Computed properties of Ca2LaYGa4Si3Ge (Cm)

This crystal was modelled from CaLaAl2Si2 (P-3m1) by replacing 50% of the La by Y in an ordered pattern, then replacing Al by Ga, then replacing 25% of the Si by Ge in an ordered pattern.

Method
We optimised the atoms and lattice with plane-wave r2SCAN, keeping the symmetry. For comparison we relaxed it with the hybrid HSE06 and PBEsol.

Computing times, on virtual CPUs of a shared AMD EPYC server
Method | k-points | One run
r2SCAN | 7×5×7 | 3.6 min on 1 CPU
PBEsol | 7×5×7 | 2 min on 1 CPU
r2SCAN+SOC | 7×5×7 | 3 min on 4 CPUs
HSE06 | 7×5×7 | 3.1 min on 12 CPUs
One run is the wall time to compute the 12-atom cell from scratch, at fixed geometry with those k-points, plus any analysis of its bands, orbitals and charges, which differs between methods.

HSE06 tends to make a metal's bands too wide and its moments too large, so a GGA is often nearer to measurement. The density of states is a broadened average over interpolated bands, and can be 20% or more from the value at the Fermi level itself. The k-mesh alone can make changes of about 3% in the density of states, so its trend here is hardly resolved.

Structure
data_Ca2LaYGa4Si3Ge
_symmetry_space_group_name_H-M 'Cm'
_symmetry_Int_Tables_number 8
_cell_length_a 19.335
_cell_length_b 4.102
_cell_length_c 7.09
_cell_angle_alpha 90
_cell_angle_beta 111.36
_cell_angle_gamma 90
loop_
_atom_site_label
_atom_site_fract_x
_atom_site_fract_y
_atom_site_fract_z
Ga1 0.1124 0 0.4435
Ga2 0.6122 0 0.9477
Ga3 0.8937 0 0.5547
Ga4 0.3897 0 0.0624
Ge1 0.3592 0 0.6881
Si1 0.8562 0 0.1932
Si2 0.6411 0 0.3051
Si3 0.1361 0 0.8061
Ca1 0.9993 0 0.0014
Ca2 0.5022 0 0.5003
Y1 0.249 0 0.2468
La1 0.749 0 0.7506

Properties
Formation energy (eV/atom): r2SCAN gives −0.633, HSE06 gives −0.590, PBEsol gives −0.599
Volume per atom (Å³): r2SCAN gives 21.82, HSE06 gives 21.95, PBEsol gives 21.04
Density of states within 0.4 eV of E_F (states/eV per atom): r2SCAN gives 0.34, HSE06 gives 0.30, PBEsol gives 0.36

It has no band gap in r2SCAN. It has none in HSE06 either.

Stability
At 0 K, the machine-learned potential MACE-MPA-0 finds no imaginary vibration in a supercell of 24 atoms.